Na4SrCaV8O24 (P422)

This crystal was modelled from Na2SrV4O12 (P4/nbm) by replacing 50% of the Sr by Ca in an ordered pattern.

How was it computed?
PBEsol: plane-wave DFT (VASP), gave the structure
HSEsol: hybrid DFT (VASP), at the PBEsol geometry
PET-OMAD-S+D3(BJ): machine-learned potential, relaxed for itself

Computing times, on virtual CPUs of a shared server
Method | k-points | One run
PBEsol (VASP) | 2×2×4 | 3.6 min on 8 CPUs
r2SCAN+rVV10 (VASP) | 2×2×4 | 5.6 min on 16 CPUs
HSEsol (VASP) | 1×1×2 | 6.3 min on 6 CPUs
PET-OMAD-S+D3(BJ) | n/a | under 1 s on 1 CPU
One run is the wall time to compute the 38-atom cell from scratch, at fixed geometry with those k-points, plus any analysis of its bands, orbitals and charges, which differs between methods.

Where are the atoms?
{"space_group": "P422 (No. 89)", "abc_angstrom": [10.449, 10.449, 4.977], "angles": [90, 90, 90], "sites": [["O", "8p", 0.4338, 0.3124, 0.2404], ["O", "8p", 0.1973, 0.0673, 0.2376], ["O", "8p", 0.1221, 0.3826, 0.1502], ["Na", "4k", 0.2518, 0.2518, 0.5], ["V", "4l", 0, 0.2848, 0], ["V", "4o", 0.2252, 0.5, 0], ["Ca", "1d", 0.5, 0.5, 0.5], ["Sr", "1b", 0, 0, 0.5]]}

Na has 6 O at 2.38 to 2.60 Å; Sr has 8 O at 2.54 Å; Ca has 8 O at 2.45 Å.

What does the calculation predict?
Property | Method and value
Band gap (eV) | PBEsol gives 2.87, HSEsol gives 4.34
Formation energy (eV/atom) | PBEsol gives −2.517
Volume per atom (Å³) | PBEsol gives 14.30, PET-OMAD-S+D3(BJ) gives 13.73
Bulk modulus (GPa) | PET-OMAD-S+D3(BJ) gives 48

In PBEsol the gap is direct; the valence edge is mainly O p; the conduction edge is mainly V d.

What is known of its stability?
At 0 K, PET-OMAD-S+D3(BJ) finds no imaginary vibration in a supercell of 76 atoms.